Crystal record: RbLiCaTe2 (I-4m2)

This crystal was modelled from RbLiMgTe2 (I-4m2) by replacing Mg by Ca.

VASP relaxed the cell in r2SCAN, with PBE PAW potentials (Li_sv, Ca_sv, Rb_sv, Te), a 520 eV cutoff, Gaussian smearing of 0.02 eV. That geometry also served for the hybrid HSE06 (VASP). A copy was also relaxed with PBEsol (VASP) and the machine-learned potential PET-OMAD-S.

Computing times, on virtual CPUs of a shared AMD EPYC server
Method | k-points | One run
r2SCAN (VASP) | 6×6×6 | 1.7 min on 1 CPU
PBEsol (VASP) | 6×6×6 | 38 s on 1 CPU
SCAN (VASP) | 6×6×6 | 2.4 min on 1 CPU
revM11 (VASP) | 3×3×3 | 6.2 min on 2 CPUs
HSE06 (VASP) | 3×3×3 | 79 s on 2 CPUs
PET-OMAD-S | n/a | under 1 s on 1 CPU
One run is the wall time to compute the 5-atom cell from scratch, at fixed geometry with those k-points, plus any analysis of its bands, orbitals and charges, which differs between methods.

Spin-orbit coupling is left out of the properties listed below, though the crystal holds Te.

Band gap (eV): r2SCAN gives 2.76, HSE06 gives 3.12, PBEsol gives 2.21
Formation energy (eV/atom): r2SCAN gives −1.419, PBEsol gives −1.183, PET-OMAD-S gives −1.189
Volume per atom (Å³): r2SCAN gives 37.34, PBEsol gives 35.53, PET-OMAD-S gives 35.53
Bulk modulus (GPa): PBEsol gives 15, PET-OMAD-S gives 14
Harmonic-mean electron mass (m_e): r2SCAN gives 0.593, PBEsol gives 0.559
Harmonic-mean hole mass (m_e): r2SCAN gives 1.12, PBEsol gives 1.00
Long-wavelength refractive index: PBEsol gives 2.15
Shear modulus (GPa): PBEsol gives 5, PET-OMAD-S gives 5
Highest TO phonon at Γ (cm⁻¹): PBEsol gives 277, PET-OMAD-S gives 277

In r2SCAN the gap is indirect; the valence edge is mainly Te p. revM11 typically makes a semiconductor's gap 4.3 eV too wide. The hybrid revM11 in the program VASP disagrees on the band gap, giving 7.30 eV.

At 0 K, PBEsol finds no imaginary vibration at the zone centre.

The crystal is tetragonal, I-4m2 (No. 119), with a = 4.886 Å, c = 15.640 Å. Its sites are Li 2c (0, 1/2, 1/4); Ca 2d (1/2, 0, 1/4); Rb 2a (0, 0, 0); Te 4e (0, 0, 0.3600).